Relaxed structures: MgZn2O3

The Mg and Zn atoms of MgZn2O3 were arranged in different patterns on the sites that they share. All patterns used one cell of 12 atoms with 6 of these sites, and the atoms and the lattice relaxed.

MgZn2O3 (Cc), relaxed in PBE (VASP):
{"group": "Cc", "cell": {"a": 5.655, "b": 9.785, "c": 5.668, "beta": 109.64}, "sites": [["Mg", "4a", 0.4189, 0.4158, 0.5028], ["O", "4a", 0.0395, 0.0808, 0.3739], ["O", "4a", 0.0412, 0.2493, 0.8767], ["O", "4a", 0.0459, 0.4161, 0.3768], ["Zn", "4a", 0.4155, 0.0826, 0.5004], ["Zn", "4a", 0.4183, 0.2509, 0.0003]]}

MgZn2O3 (Cm), relaxed in PBE (VASP):
{"group": "Cm", "cell": {"a": 5.661, "b": 9.804, "c": 5.649, "beta": 109.52}, "sites": [["Mg", "4b", 0.1701, 0.1667, 0.0009], ["O", "2a", 0.0442, 0.5, 0.624], ["O", "2a", 0.0466, 0, 0.121], ["O", "4b", 0.0419, 0.3317, 0.1211], ["O", "4b", 0.0456, 0.1667, 0.6276], ["Zn", "2a", 0.1667, 0, 0.4969], ["Zn", "2a", 0.1707, 0.5, 0.003], ["Zn", "4b", 0.1696, 0.3331, 0.497]]}
